Relaxed structures: TaC

A uniaxial stress strained TaC along [111]. Positive strain is tensile. The atoms and the rest of the lattice relaxed, so that the only stress is the imposed one.

TaC (Fm-3m), -1.5% uniaxial strain along [111], relaxed in PBEsol (VASP):
{"group": "R-3m", "cell": {"a": 3.156, "c": 7.581}, "sites": [["C", "3b", 0, 0, 0.5], ["Ta", "3a", 0, 0, 0]]}

TaC (Fm-3m), -0.75% uniaxial strain along [111], relaxed in PBEsol (VASP):
{"group": "R-3m", "cell": {"a": 3.149, "c": 7.639}, "sites": [["C", "3b", 0, 0, 0.5], ["Ta", "3a", 0, 0, 0]]}

TaC (Fm-3m), +0.75% uniaxial strain along [111], relaxed in PBEsol (VASP):
{"group": "R-3m", "cell": {"a": 3.135, "c": 7.754}, "sites": [["C", "3b", 0, 0, 0.5], ["Ta", "3a", 0, 0, 0]]}

TaC (Fm-3m), +1.5% uniaxial strain along [111], relaxed in PBEsol (VASP):
{"group": "R-3m", "cell": {"a": 3.129, "c": 7.812}, "sites": [["C", "3b", 0, 0, 0.5], ["Ta", "3a", 0, 0, 0]]}

TaC (Fm-3m), +1.5% uniaxial strain along [111], other dimensions held, relaxed in PBEsol (VASP):
{"group": "R-3m", "cell": {"a": 3.142, "c": 7.812}, "sites": [["C", "3b", 0, 0, 0.5], ["Ta", "3a", 0, 0, 0]]}
